Relaxed structures: In2GaAl3Sb6

In In2GaAl3Sb6, one Sb atom in 24 (site 4 of 6) was replaced by Si, Ge or As. All runs used one cell of 48 atoms, in which the atoms and the lattice relaxed.

In2GaAl3Sb6 (Pm), relaxed in r2SCAN (our DFT code):
{"group": "Pm", "cell": {"a": 7.704, "b": 4.447, "c": 10.906, "beta": 90.12}, "sites": [["Al", "1a", 0.3336, 0, 0.6667], ["Al", "1a", 0.67, 0, 0.339], ["Al", "1a", 0.9973, 0, 0.9937], ["Ga", "1b", 0.8336, 0.5, 0.6667], ["In", "1b", 0.1636, 0.5, 0.3332], ["In", "1b", 0.5028, 0.5, 0.0017], ["Sb", "1a", 0.3228, 0, 0.9117], ["Sb", "1a", 0.6691, 0, 0.5864], ["Sb", "1a", 0.9865, 0, 0.2395], ["Sb", "1b", 0.1651, 0.5, 0.5913], ["Sb", "1b", 0.5126, 0.5, 0.2599], ["Sb", "1b", 0.8431, 0.5, 0.9101]]}

In2GaAl3Sb6 (Pm), relaxed in PBEsol (our DFT code):
{"group": "Pm", "cell": {"a": 7.667, "b": 4.43, "c": 10.86, "beta": 90.22}, "sites": [["Al", "1a", 0.3339, 0, 0.6664], ["Al", "1a", 0.67, 0, 0.3391], ["Al", "1a", 0.9974, 0, 0.9937], ["Ga", "1b", 0.8333, 0.5, 0.6666], ["In", "1b", 0.1636, 0.5, 0.3333], ["In", "1b", 0.5028, 0.5, 0.0019], ["Sb", "1a", 0.3232, 0, 0.9117], ["Sb", "1a", 0.6693, 0, 0.5865], ["Sb", "1a", 0.9867, 0, 0.2396], ["Sb", "1b", 0.1647, 0.5, 0.5913], ["Sb", "1b", 0.5123, 0.5, 0.2599], ["Sb", "1b", 0.8428, 0.5, 0.9101]]}

In2GaAl3Sb6 (Pm), relaxed in r2SCAN+rVV10 (our DFT code):
{"group": "Pm", "cell": {"a": 7.671, "b": 4.429, "c": 10.862, "beta": 90.14}, "sites": [["Al", "1a", 0.3338, 0, 0.6666], ["Al", "1a", 0.6701, 0, 0.3392], ["Al", "1a", 0.9973, 0, 0.9935], ["Ga", "1b", 0.8334, 0.5, 0.6666], ["In", "1b", 0.1635, 0.5, 0.3332], ["In", "1b", 0.5028, 0.5, 0.002], ["Sb", "1a", 0.3229, 0, 0.9118], ["Sb", "1a", 0.6693, 0, 0.5865], ["Sb", "1a", 0.9865, 0, 0.2393], ["Sb", "1b", 0.1648, 0.5, 0.5913], ["Sb", "1b", 0.5125, 0.5, 0.2601], ["Sb", "1b", 0.8429, 0.5, 0.91]]}

In2GaAl3Sb6 (Pm), relaxed in HSE06 (VASP):
{"group": "Pm", "cell": {"a": 7.695, "b": 4.438, "c": 10.896, "beta": 90.05}, "sites": [["Al", "1a", 0.3335, 0, 0.6667], ["Al", "1a", 0.6699, 0, 0.3389], ["Al", "1a", 0.9973, 0, 0.994], ["Ga", "1b", 0.8336, 0.5, 0.6667], ["In", "1b", 0.1639, 0.5, 0.3332], ["In", "1b", 0.5027, 0.5, 0.0016], ["Sb", "1a", 0.323, 0, 0.9119], ["Sb", "1a", 0.6688, 0, 0.5862], ["Sb", "1a", 0.9869, 0, 0.2399], ["Sb", "1b", 0.1653, 0.5, 0.591], ["Sb", "1b", 0.5123, 0.5, 0.2595], ["Sb", "1b", 0.8429, 0.5, 0.9104]]}

In2GaAl3Sb6 (Pm), relaxed in PBE0 (VASP):
{"group": "Pm", "cell": {"a": 7.675, "b": 4.422, "c": 10.888, "beta": 90.0}, "sites": [["Al", "1a", 0.3336, 0, 0.3331], ["Al", "1a", 0.6698, 0, 0.6609], ["Al", "1a", 0.9973, 0, 0.0059], ["Ga", "1b", 0.8337, 0.5, 0.3334], ["In", "1b", 0.1639, 0.5, 0.6668], ["In", "1b", 0.5029, 0.5, 0.9983], ["Sb", "1a", 0.3229, 0, 0.0881], ["Sb", "1a", 0.6688, 0, 0.4137], ["Sb", "1a", 0.9866, 0, 0.7601], ["Sb", "1b", 0.1652, 0.5, 0.4092], ["Sb", "1b", 0.5123, 0.5, 0.7407], ["Sb", "1b", 0.8429, 0.5, 0.0898]]}

Si substituting for Sb (site 4 of 6) in In2GaAl3Sb6 (Pm), 1 in 24, relaxed in r2SCAN (our DFT code):
48
Lattice="-7.6893 8.8399 -0.01 -7.6893 -8.8399 -0.01 7.6649 0 10.8851" pbc="T T T"
In -11.512 -2.205 -0.004
In -3.823 -2.215 0.005
In -11.519 2.21 -0.007
Sb -7.816 -4.429 2.55
Sb -7.807 0.001 2.6
Sb -0.127 0.009 2.56
Sb -7.807 4.419 2.6
Sb -11.446 -2.206 2.812
Sb -3.757 -2.214 2.822
Sb -11.459 2.21 2.809
Sb -3.762 2.21 2.764
In -6.461 -6.63 3.618
In -6.446 -2.228 3.606
In -6.427 2.21 3.626
In -6.446 6.648 3.606
Al -2.55 -4.427 3.71
Al -10.239 0.007 3.701
Al -2.547 0.016 3.677
Al -2.547 4.404 3.677
Sb -2.543 -4.452 6.406
Sb -6.442 -2.209 6.42
Sb 1.248 -2.21 6.43
Sb -10.233 0.032 6.396
Sb -2.557 -0.001 6.372
Sb -6.468 2.21 6.439
Sb 1.261 2.21 6.439
Sb -2.557 4.421 6.372
Al -5.14 0.012 7.24
Ga -1.293 2.21 7.244
Al -5.14 4.408 7.24
Al -5.129 -4.411 7.256
Ga -1.306 -2.218 7.252
Al 2.56 -0.009 7.266
Ga -1.306 6.638 7.252
Ga -1.293 -6.63 7.463
Si -1.201 -6.63 9.88
Sb 2.418 -4.421 9.919
Sb -1.217 -2.24 9.903
Sb -5.271 0.001 9.909
Sb 2.486 0.041 9.937
Sb -1.228 2.21 9.897
Sb 2.486 4.379 9.937
Sb -1.217 6.66 9.903
Al -0.133 -8.683 10.737
Al -0.133 -4.577 10.737
Al -0.028 -0.01 10.811
In 4.08 2.21 10.811
Al -0.028 4.43 10.811

Si substituting for Sb (site 4 of 6) in In2GaAl3Sb6 (Pm), 1 in 24, relaxed in PBEsol (our DFT code):
48
Lattice="-7.6518 8.809 -0.0071 -7.6518 -8.809 -0.0071 7.6236 0 10.8321" pbc="T T T"
In -11.454 -2.199 -0.001
In -3.802 -2.206 0.007
In -11.466 2.202 -0.006
Sb -7.776 -4.412 2.539
Sb -0.124 0.007 2.546
Sb -7.769 0.002 2.593
Sb -7.769 4.403 2.593
Sb -11.393 -2.2 2.802
Sb -3.741 -2.204 2.809
Sb -11.408 2.202 2.797
Sb -3.746 2.202 2.751
In -6.435 -6.607 3.604
In -6.417 -2.22 3.593
In -6.4 2.202 3.612
In -6.417 6.624 3.593
Al -2.542 -4.411 3.695
Al -10.194 0.007 3.688
Al -2.536 0.017 3.663
Al -2.536 4.388 3.663
Sb -2.545 -0.001 6.346
Sb -2.545 4.406 6.346
Sb -2.531 -4.439 6.379
Sb -6.416 -2.201 6.392
Sb 1.236 -2.204 6.399
Sb -10.183 0.034 6.372
Sb -6.444 2.202 6.412
Sb 1.253 2.202 6.409
Al -5.106 -4.393 7.223
Ga -1.305 -2.211 7.22
Al -5.117 0.012 7.206
Al 2.546 -0.011 7.23
Ga -1.291 2.202 7.209
Al -5.117 4.393 7.206
Ga -1.305 6.616 7.22
Ga -1.295 -6.607 7.425
Si -1.197 -6.607 9.834
Sb 2.406 -4.402 9.875
Sb -1.212 -2.233 9.859
Sb -5.245 -0.002 9.868
Sb 2.477 0.045 9.893
Sb -1.226 2.202 9.852
Sb 2.477 4.36 9.893
Sb -1.212 6.638 9.859
Al -0.137 -8.653 10.686
Al -0.137 -4.561 10.686
Al -0.032 -0.01 10.76
In 4.057 2.202 10.761
Al -0.032 4.414 10.76

Si substituting for Sb (site 4 of 6) in In2GaAl3Sb6 (Pm), 1 in 24, relaxed in r2SCAN+rVV10 (our DFT code):
48
Lattice="-7.656 8.81 -0.0115 -7.656 -8.81 -0.0115 7.6339 0 10.8384" pbc="T T T"
In -11.463 -2.197 -0.005
In -3.807 -2.208 0.006
In -11.472 2.202 -0.01
Sb -7.779 -4.413 2.534
Sb -0.123 0.008 2.546
Sb -7.772 0.001 2.586
Sb -7.772 4.404 2.586
Sb -11.395 -2.199 2.8
Sb -3.739 -2.206 2.811
Sb -11.409 2.202 2.795
Sb -3.744 2.202 2.753
In -6.434 -6.607 3.6
In -6.419 -2.221 3.588
In -6.401 2.202 3.607
In -6.419 6.626 3.588
Al -2.538 -4.412 3.695
Al -10.194 0.007 3.683
Al -2.535 0.016 3.662
Al -2.535 4.389 3.662
Sb -2.543 -0.001 6.345
Sb -2.543 4.406 6.345
Sb -2.529 -4.437 6.379
Sb -6.414 -2.202 6.39
Sb 1.242 -2.203 6.402
Sb -10.185 0.032 6.367
Sb -6.441 2.202 6.409
Sb 1.257 2.202 6.412
Al -5.106 -4.395 7.222
Ga -1.301 -2.211 7.22
Al -5.117 0.012 7.205
Al 2.55 -0.01 7.234
Ga -1.287 2.202 7.21
Al -5.117 4.393 7.205
Ga -1.301 6.616 7.22
Ga -1.29 -6.607 7.426
Si -1.191 -6.607 9.834
Sb 2.412 -4.405 9.877
Sb -1.209 -2.232 9.858
Sb -5.244 0 9.866
Sb 2.481 0.042 9.896
Sb -1.221 2.202 9.852
Sb 2.481 4.363 9.896
Sb -1.209 6.637 9.858
Al -0.132 -8.654 10.686
Al -0.132 -4.561 10.686
Al -0.027 -0.01 10.76
In 4.063 2.202 10.764
Al -0.027 4.415 10.76

Si substituting for Sb (site 4 of 6) in In2GaAl3Sb6 (Pm), 1 in 24, relaxed in HSE06 (VASP):
48
Lattice="-7.6808 8.8197 -0.0135 -7.6808 -8.8197 -0.0135 7.6615 0 10.8812" pbc="T T T"
In -11.497 -2.199 -0.011
In -3.816 -2.21 0.002
In -11.505 2.205 -0.014
Sb -7.805 -4.419 2.549
Sb -7.796 0.001 2.599
Sb -0.124 0.009 2.563
Sb -7.796 4.409 2.599
Sb -11.434 -2.202 2.799
Sb -3.753 -2.208 2.813
Sb -11.448 2.205 2.795
Sb -3.759 2.205 2.757
In -6.449 -6.615 3.613
In -6.435 -2.223 3.601
In -6.417 2.205 3.62
In -6.435 6.633 3.601
Al -2.547 -4.417 3.706
Al -10.227 0.007 3.692
Al -2.544 0.016 3.674
Al -2.544 4.394 3.674
Sb -2.54 -4.443 6.397
Sb -6.429 -2.204 6.409
Sb 1.252 -2.206 6.423
Sb -10.221 0.033 6.384
Sb -2.555 -0.001 6.366
Sb -6.456 2.205 6.426
Sb 1.264 2.205 6.431
Sb -2.555 4.411 6.366
Al -5.12 -4.401 7.248
Ga -1.3 -2.213 7.246
Al -5.132 0.012 7.234
Ga -1.286 2.205 7.238
Al -5.132 4.398 7.234
Ga -1.3 6.623 7.246
Al 2.561 -0.009 7.262
Ga -1.286 -6.615 7.453
Si -1.199 -6.615 9.875
Sb 2.419 -4.411 9.915
Sb -1.211 -2.236 9.897
Sb -5.261 0.001 9.901
Sb 2.488 0.041 9.931
Sb -1.223 2.205 9.891
Sb 2.488 4.369 9.931
Sb -1.211 6.646 9.897
Al -0.128 -8.661 10.736
Al -0.128 -4.568 10.736
Al -0.023 -0.011 10.808
In 4.077 2.205 10.808
Al -0.023 4.42 10.808

Ge substituting for Sb (site 4 of 6) in In2GaAl3Sb6 (Pm), 1 in 24, relaxed in r2SCAN (our DFT code):
48
Lattice="-7.6908 8.8567 -0.0153 -7.6908 -8.8567 -0.0153 7.6739 0 10.8865" pbc="T T T"
In -11.517 -2.212 -0.015
In -3.826 -2.216 0
In -11.527 2.214 -0.017
Sb -7.809 -4.434 2.552
Sb -7.803 0.001 2.594
Sb -0.118 0.006 2.567
Sb -7.803 4.427 2.594
Sb -11.444 -2.213 2.802
Sb -3.754 -2.215 2.817
Sb -11.454 2.214 2.802
Sb -3.754 2.214 2.77
In -6.458 -6.643 3.609
In -6.443 -2.229 3.602
In -6.428 2.214 3.615
In -6.443 6.657 3.602
Al -2.549 -4.432 3.701
Al -10.24 0.004 3.686
Al -2.545 0.014 3.675
Al -2.545 4.415 3.675
Sb -2.544 -4.455 6.397
Sb -6.439 -2.212 6.415
Sb 1.252 -2.217 6.43
Sb -10.234 0.026 6.381
Sb -2.554 -0.001 6.37
Sb -6.461 2.214 6.432
Sb 1.266 2.214 6.438
Sb -2.554 4.43 6.37
Al -5.13 -4.418 7.248
Ga -1.302 -2.222 7.249
Al -5.139 0.011 7.235
Ga -1.292 2.214 7.239
Al -5.139 4.417 7.235
Ga -1.302 6.651 7.249
Al 2.561 -0.011 7.263
Ga -1.299 -6.643 7.434
Ge -1.175 -6.643 9.887
Sb 2.434 -4.427 9.921
Sb -1.211 -2.239 9.899
Sb -5.257 -0.001 9.905
Sb 2.491 0.038 9.934
Sb -1.221 2.214 9.893
Sb 2.491 4.391 9.934
Sb -1.211 6.668 9.899
Al -0.117 -8.723 10.741
Al -0.117 -4.562 10.741
Al -0.026 -0.009 10.803
In 4.061 2.214 10.812
Al -0.026 4.437 10.803

Ge substituting for Sb (site 4 of 6) in In2GaAl3Sb6 (Pm), 1 in 24, relaxed in PBEsol (our DFT code):
48
Lattice="-7.6541 8.824 -0.0109 -7.6541 -8.824 -0.0109 7.6313 0 10.8355" pbc="T T T"
In -11.459 -2.207 -0.008
In -3.805 -2.205 0.003
In -11.474 2.206 -0.011
Sb -7.77 -4.415 2.545
Sb -7.767 0.002 2.588
Sb -0.116 0.003 2.556
Sb -7.767 4.41 2.588
Sb -11.394 -2.207 2.794
Sb -3.74 -2.205 2.805
Sb -11.406 2.206 2.794
Sb -3.741 2.206 2.757
In -6.433 -6.618 3.597
In -6.415 -2.219 3.592
In -6.401 2.206 3.605
In -6.415 6.631 3.592
Al -2.542 -4.415 3.687
Al -10.196 0.003 3.676
Al -2.534 0.015 3.662
Al -2.534 4.397 3.662
Sb -2.543 -0.002 6.346
Sb -2.543 4.414 6.346
Sb -2.533 -4.44 6.371
Sb -6.415 -2.202 6.391
Sb 1.239 -2.209 6.402
Sb -10.187 0.028 6.36
Sb -6.439 2.206 6.407
Sb 1.256 2.206 6.409
Al -5.109 -4.4 7.218
Ga -1.302 -2.215 7.218
Al -5.117 0.012 7.205
Al 2.546 -0.012 7.229
Ga -1.291 2.206 7.207
Al -5.117 4.4 7.205
Ga -1.302 6.627 7.218
Ga -1.301 -6.618 7.397
Ge -1.173 -6.618 9.843
Sb 2.421 -4.407 9.879
Sb -1.209 -2.231 9.857
Sb -5.234 -0.005 9.868
Sb 2.479 0.042 9.892
Sb -1.222 2.206 9.851
Sb 2.479 4.37 9.892
Sb -1.209 6.643 9.857
Al -0.121 -8.693 10.695
Al -0.121 -4.543 10.695
Al -0.032 -0.008 10.757
In 4.039 2.206 10.766
Al -0.032 4.42 10.757

Ge substituting for Sb (site 4 of 6) in In2GaAl3Sb6 (Pm), 1 in 24, relaxed in r2SCAN+rVV10 (our DFT code):
48
Lattice="-7.6582 8.8193 -0.0135 -7.6582 -8.8193 -0.0135 7.6389 0 10.8427" pbc="T T T"
In -11.466 -2.204 -0.009
In -3.808 -2.206 0.004
In -11.478 2.205 -0.012
Sb -7.777 -4.415 2.541
Sb -7.772 0.002 2.584
Sb -0.119 0.005 2.554
Sb -7.772 4.408 2.584
Sb -11.398 -2.204 2.795
Sb -3.739 -2.206 2.809
Sb -11.409 2.205 2.794
Sb -3.741 2.205 2.759
In -6.434 -6.615 3.597
In -6.418 -2.219 3.59
In -6.403 2.205 3.603
In -6.418 6.629 3.59
Al -2.539 -4.414 3.69
Al -10.197 0.004 3.676
Al -2.534 0.014 3.663
Al -2.534 4.395 3.663
Sb -2.543 -0.001 6.347
Sb -2.543 4.411 6.347
Sb -2.532 -4.437 6.374
Sb -6.415 -2.203 6.391
Sb 1.243 -2.207 6.405
Sb -10.191 0.027 6.36
Sb -6.438 2.205 6.407
Sb 1.258 2.205 6.413
Al -5.108 -4.399 7.221
Ga -1.299 -2.213 7.221
Al -5.117 0.011 7.207
Al 2.55 -0.01 7.234
Ga -1.288 2.205 7.211
Al -5.117 4.398 7.207
Ga -1.299 6.623 7.221
Ga -1.295 -6.615 7.403
Ge -1.172 -6.615 9.845
Sb 2.422 -4.407 9.882
Sb -1.208 -2.23 9.859
Sb -5.236 -0.002 9.869
Sb 2.48 0.039 9.897
Sb -1.22 2.205 9.854
Sb 2.48 4.37 9.897
Sb -1.208 6.64 9.859
Al -0.119 -8.685 10.698
Al -0.119 -4.544 10.698
Al -0.028 -0.008 10.761
In 4.046 2.205 10.772
Al -0.028 4.418 10.761

Ge substituting for Sb (site 4 of 6) in In2GaAl3Sb6 (Pm), 1 in 24, relaxed in HSE06 (VASP):
48
Lattice="-7.695 8.8429 -0.0182 -7.695 -8.8429 -0.0182 7.6822 0 10.9021" pbc="T T T"
In -11.519 -2.21 -0.02
In -3.824 -2.212 -0.002
In -11.528 2.211 -0.021
Sb -7.812 -4.427 2.558
Sb -7.806 0.001 2.598
Sb -0.117 0.005 2.577
Sb -7.806 4.42 2.598
Sb -11.453 -2.21 2.793
Sb -3.758 -2.211 2.812
Sb -11.463 2.211 2.793
Sb -3.761 2.211 2.767
In -6.456 -6.632 3.612
In -6.442 -2.224 3.606
In -6.427 2.211 3.618
In -6.442 6.646 3.606
Al -2.55 -4.425 3.703
Al -10.245 0.004 3.684
Al -2.546 0.014 3.679
Al -2.546 4.408 3.679
Sb -2.545 -4.448 6.398
Sb -6.437 -2.209 6.416
Sb 1.258 -2.213 6.434
Sb -10.24 0.026 6.38
Sb -2.556 -0.001 6.375
Sb -6.46 2.211 6.429
Sb 1.27 2.211 6.44
Sb -2.556 4.423 6.375
Al -5.138 0.011 7.244
Ga -1.287 2.211 7.247
Al -5.138 4.41 7.244
Al -5.129 -4.413 7.254
Ga -1.298 -2.219 7.256
Al 2.566 -0.009 7.273
Ga -1.298 6.64 7.256
Ga -1.292 -6.632 7.433
Ge -1.185 -6.632 9.897
Sb 2.439 -4.42 9.934
Sb -1.209 -2.237 9.911
Sb -5.256 -0.001 9.916
Sb 2.493 0.036 9.945
Sb -1.22 2.211 9.906
Sb 2.493 4.385 9.945
Sb -1.209 6.658 9.911
Al -0.109 -8.709 10.763
Al -0.109 -4.555 10.763
Al -0.021 -0.009 10.822
In 4.06 2.211 10.833
Al -0.021 4.431 10.822

As substituting for Sb (site 4 of 6) in In2GaAl3Sb6 (Pm), 1 in 24, relaxed in r2SCAN (our DFT code):
48
Lattice="-7.6808 8.863 -0.0046 -7.6808 -8.863 -0.0046 7.6488 0 10.8733" pbc="T T T"
In -11.512 -2.184 0.018
In -3.831 -2.247 0.022
In -11.499 2.216 0.002
Sb -7.809 -4.455 2.555
Sb -7.793 -0.001 2.601
Sb -0.128 0.024 2.56
Sb -7.793 4.433 2.601
Sb -11.428 -2.2 2.832
Sb -3.747 -2.231 2.837
Sb -11.439 2.216 2.817
Sb -3.743 2.216 2.8
In -6.443 -6.647 3.623
In -6.443 -2.238 3.593
In -6.432 2.216 3.618
In -6.443 6.669 3.593
Al -2.538 -4.449 3.709
Al -10.219 0.017 3.704
Al -2.545 0.001 3.68
Al -2.545 4.43 3.68
Sb -2.548 -4.449 6.41
Sb -6.439 -2.223 6.409
Sb 1.242 -2.209 6.414
Sb -10.229 0.017 6.406
Sb -2.56 0 6.371
Sb -6.443 2.216 6.441
Sb 1.253 2.216 6.436
Sb -2.56 4.431 6.371
Al -5.136 -4.426 7.249
Al -5.141 -0.003 7.234
Ga -1.298 2.216 7.247
Al -5.141 4.435 7.234
Ga -1.302 -2.213 7.253
Al 2.545 -0.005 7.254
Ga -1.302 6.644 7.253
Ga -1.289 -6.647 7.375
As -1.23 -6.647 9.884
Sb 2.407 -4.451 9.903
Sb -1.232 -2.244 9.899
Sb -5.274 0.02 9.898
Sb 2.488 0.009 9.921
Sb -1.224 2.216 9.895
Sb 2.488 4.422 9.921
Sb -1.232 6.676 9.899
Al -0.128 -8.735 10.741
Al -0.128 -4.559 10.741
Al -0.03 -0.01 10.803
In 3.955 2.216 10.847
Al -0.03 4.441 10.803

As substituting for Sb (site 4 of 6) in In2GaAl3Sb6 (Pm), 1 in 24, relaxed in PBEsol (our DFT code):
48
Lattice="-7.6439 8.8307 0.0025 -7.6439 -8.8307 0.0025 7.602 0 10.8215" pbc="T T T"
In -11.454 -2.175 0.031
In -3.81 -2.24 0.029
In -11.443 2.208 0.011
Sb -0.129 0.024 2.549
Sb -7.773 -4.439 2.552
Sb -7.759 -0.001 2.598
Sb -7.759 4.416 2.598
Sb -11.378 -2.192 2.831
Sb -3.734 -2.223 2.829
Sb -11.392 2.208 2.812
Sb -3.73 2.208 2.791
In -6.418 -6.623 3.617
In -6.418 -2.229 3.584
In -6.405 2.208 3.611
In -6.418 6.644 3.584
Al -2.532 -4.434 3.698
Al -10.175 0.019 3.701
Al -2.536 0.001 3.669
Al -2.536 4.415 3.669
Sb -2.551 0 6.348
Sb -2.551 4.415 6.348
Sb -2.54 -4.434 6.388
Sb -6.417 -2.215 6.386
Sb 1.227 -2.201 6.384
Sb -10.184 0.018 6.39
Sb -6.42 2.208 6.419
Sb 1.239 2.208 6.409
Al -5.116 -4.409 7.221
Ga -1.304 -2.205 7.224
Al -5.121 -0.004 7.204
Al 2.528 -0.006 7.219
Ga -1.3 2.208 7.218
Al -5.121 4.42 7.204
Ga -1.304 6.621 7.224
Ga -1.29 -6.623 7.344
As -1.236 -6.623 9.842
Sb 2.389 -4.434 9.859
Sb -1.235 -2.236 9.861
Sb -5.255 0.019 9.861
Sb 2.473 0.009 9.879
Sb -1.228 2.208 9.855
Sb 2.473 4.406 9.879
Sb -1.235 6.651 9.861
Al -0.136 -8.704 10.697
Al -0.136 -4.542 10.697
Al -0.037 -0.01 10.758
In 3.928 2.208 10.801
Al -0.037 4.425 10.758

As substituting for Sb (site 4 of 6) in In2GaAl3Sb6 (Pm), 1 in 24, relaxed in r2SCAN+rVV10 (our DFT code):
48
Lattice="-7.6481 8.8276 -0.0028 -7.6481 -8.8276 -0.0028 7.6138 0 10.8283" pbc="T T T"
In -11.461 -2.174 0.024
In -3.813 -2.24 0.027
In -11.449 2.207 0.005
Sb -7.777 -4.438 2.543
Sb -0.129 0.024 2.546
Sb -7.761 -0.001 2.591
Sb -7.761 4.415 2.591
Sb -11.38 -2.191 2.826
Sb -3.732 -2.223 2.829
Sb -11.393 2.207 2.808
Sb -3.729 2.207 2.79
In -6.418 -6.621 3.611
In -6.418 -2.229 3.579
In -6.406 2.207 3.605
In -6.418 6.643 3.579
Al -2.528 -4.432 3.698
Al -10.176 0.018 3.695
Al -2.534 0.001 3.668
Al -2.534 4.413 3.668
Sb -2.548 0.001 6.347
Sb -2.548 4.413 6.347
Sb -2.536 -4.432 6.388
Sb -6.415 -2.214 6.383
Sb 1.233 -2.2 6.386
Sb -10.185 0.018 6.385
Sb -6.419 2.207 6.416
Sb 1.245 2.207 6.411
Al -5.115 -4.408 7.221
Ga -1.299 -2.204 7.224
Al -5.119 -0.004 7.204
Al 2.533 -0.006 7.224
Ga -1.295 2.207 7.218
Al -5.119 4.418 7.204
Ga -1.299 6.618 7.224
Ga -1.285 -6.621 7.346
As -1.227 -6.621 9.843
Sb 2.394 -4.433 9.863
Sb -1.229 -2.235 9.859
Sb -5.254 0.02 9.86
Sb 2.478 0.009 9.882
Sb -1.222 2.207 9.855
Sb 2.478 4.405 9.882
Sb -1.229 6.649 9.859
Al -0.131 -8.7 10.696
Al -0.131 -4.542 10.696
Al -0.031 -0.01 10.758
In 3.938 2.207 10.804
Al -0.031 4.424 10.758

As substituting for Sb (site 4 of 6) in In2GaAl3Sb6 (Pm), 1 in 24, relaxed in HSE06 (VASP):
48
Lattice="-7.6726 8.8449 -0.0085 -7.6726 -8.8449 -0.0085 7.6462 0 10.8673" pbc="T T T"
In -11.499 -2.181 0.009
In -3.826 -2.242 0.018
In -11.486 2.211 -0.006
Sb -7.798 -4.446 2.555
Sb -7.781 -0.001 2.6
Sb -0.125 0.024 2.564
Sb -7.781 4.424 2.6
Sb -11.416 -2.196 2.817
Sb -3.743 -2.226 2.826
Sb -11.426 2.211 2.803
Sb -3.739 2.211 2.79
In -6.431 -6.634 3.616
In -6.432 -2.233 3.585
In -6.421 2.211 3.61
In -6.432 6.655 3.585
Al -2.536 -4.439 3.704
Al -10.208 0.017 3.695
Al -2.542 0.001 3.676
Al -2.542 4.421 3.676
Sb -2.545 -4.44 6.402
Sb -6.426 -2.218 6.396
Sb 1.246 -2.204 6.404
Sb -10.217 0.017 6.394
Sb -2.557 0 6.363
Sb -6.43 2.211 6.427
Sb 1.257 2.211 6.426
Sb -2.557 4.422 6.363
Al -5.128 -4.417 7.241
Ga -1.296 -2.209 7.244
Al -5.133 -0.003 7.226
Al 2.545 -0.005 7.249
Ga -1.292 2.211 7.239
Al -5.133 4.426 7.226
Ga -1.296 6.631 7.244
Ga -1.283 -6.634 7.366
As -1.225 -6.634 9.878
Sb 2.411 -4.442 9.897
Sb -1.226 -2.24 9.892
Sb -5.261 0.02 9.889
Sb 2.491 0.01 9.915
Sb -1.219 2.211 9.887
Sb 2.491 4.413 9.915
Sb -1.226 6.662 9.892
Al -0.121 -8.719 10.737
Al -0.121 -4.549 10.737
Al -0.024 -0.01 10.797
In 3.956 2.211 10.837
Al -0.024 4.432 10.797

As substituting for Sb (site 4 of 6) in In2GaAl3Sb6 (Pm), 1 in 24, relaxed in PBE0 (VASP):
48
Lattice="-7.6531 8.8138 -0.0119 -7.6531 -8.8138 -0.0119 7.6316 0 10.8628" pbc="T T T"
In -11.467 -2.172 0.005
In -3.814 -2.235 0.017
In -11.454 2.203 -0.012
Sb -7.779 -4.431 2.55
Sb -7.762 -0.001 2.595
Sb -0.126 0.024 2.562
Sb -7.762 4.408 2.595
Sb -11.385 -2.188 2.808
Sb -3.732 -2.219 2.82
Sb -11.395 2.203 2.793
Sb -3.728 2.203 2.783
In -6.412 -6.61 3.61
In -6.413 -2.225 3.579
In -6.401 2.203 3.604
In -6.413 6.632 3.579
Al -2.528 -4.424 3.704
Al -10.181 0.017 3.692
Al -2.535 0.001 3.675
Al -2.535 4.406 3.675
Sb -2.536 -4.424 6.398
Sb -6.408 -2.21 6.385
Sb 1.245 -2.197 6.397
Sb -10.19 0.018 6.386
Sb -2.549 0.001 6.359
Sb -6.412 2.203 6.417
Sb 1.256 2.203 6.419
Sb -2.549 4.406 6.359
Al -5.112 -4.401 7.235
Ga -1.288 -2.201 7.237
Al -5.117 -0.003 7.221
Al 2.541 -0.006 7.247
Ga -1.284 2.203 7.232
Al -5.117 4.41 7.221
Ga -1.288 6.608 7.237
Ga -1.275 -6.61 7.359
As -1.217 -6.61 9.867
Sb 2.408 -4.426 9.892
Sb -1.218 -2.231 9.881
Sb -5.245 0.02 9.881
Sb 2.489 0.01 9.91
Sb -1.21 2.203 9.876
Sb 2.489 4.397 9.91
Sb -1.218 6.638 9.881
Al -0.118 -8.688 10.731
Al -0.118 -4.533 10.731
Al -0.02 -0.01 10.791
In 3.954 2.203 10.83
Al -0.02 4.417 10.791
